Ta4V4Ga3Ge (P2/m)

This crystal was modelled from TaVGa (Imma) by replacing 25% of the Ga by Ge in an ordered pattern.

The DFT code relaxed the cell in r2SCAN, with the DFT code's soft PAW datasets, plane waves to 500 eV, Gaussian smearing of 0.1 eV. A copy was also relaxed with the hybrid HSE06 and PBEsol.

Computing times, on virtual CPUs of a shared AMD EPYC server
Method | k-points | One run
r2SCAN | 6×6×4 | 1.8 min on 1 CPU
PBEsol | 6×6×4 | 75 s on 1 CPU
r2SCAN+SOC | 6×6×4 | 2.2 min on 2 CPUs
HSE06 | 6×6×4 | 81 s on 6 CPUs
One run is the wall time to compute the 12-atom cell from scratch, at fixed geometry with those k-points, plus any analysis of its bands, orbitals and charges, which differs between methods.

HSE06 tends to make a metal's bands too wide and its moments too large, so a GGA is often nearer to measurement. The density of states is a broadened average over interpolated bands, and can be 20% or more from the value at the Fermi level itself.

{"space_group": "P2/m (No. 10)", "abc_angstrom": [5.06, 4.966, 7.198], "angles": [90, 90.32, 90], "sites": [["V", "4o", 0.7484, 0.2497, 0.249], ["Ge", "1d", 0.5, 0, 0], ["Ga", "1f", 0, 0.5, 0.5], ["Ga", "1a", 0, 0, 0], ["Ga", "1h", 0.5, 0.5, 0.5], ["Ta", "2n", 0.248, 0.5, 0.1251], ["Ta", "2m", 0.2486, 0, 0.376]]}

Property | Method and value
Formation energy (eV/atom) | r2SCAN gives −0.290, HSE06 gives −0.345, PBEsol gives −0.271
Volume per atom (Å³) | r2SCAN gives 15.07, HSE06 gives 15.04, PBEsol gives 14.81
Bulk modulus (GPa) | r2SCAN gives 196, PBEsol gives 198
Density of states within 0.4 eV of E_F (states/eV per atom) | r2SCAN gives 0.66, HSE06 gives 0.48, PBEsol gives 0.73
Shear modulus (GPa) | r2SCAN gives 115, PBEsol gives 108
Debye temperature from elasticity (K) | r2SCAN gives 430, PBEsol gives 417

It has no band gap in r2SCAN, and the states at the Fermi level are mainly V d and Ta d. It has none in HSE06 either.

At 0 K, PBEsol finds no imaginary vibration at the zone centre. Its r2SCAN energy of mixing from TaVGa and TaVGe in the Imma structure is −12 meV/atom.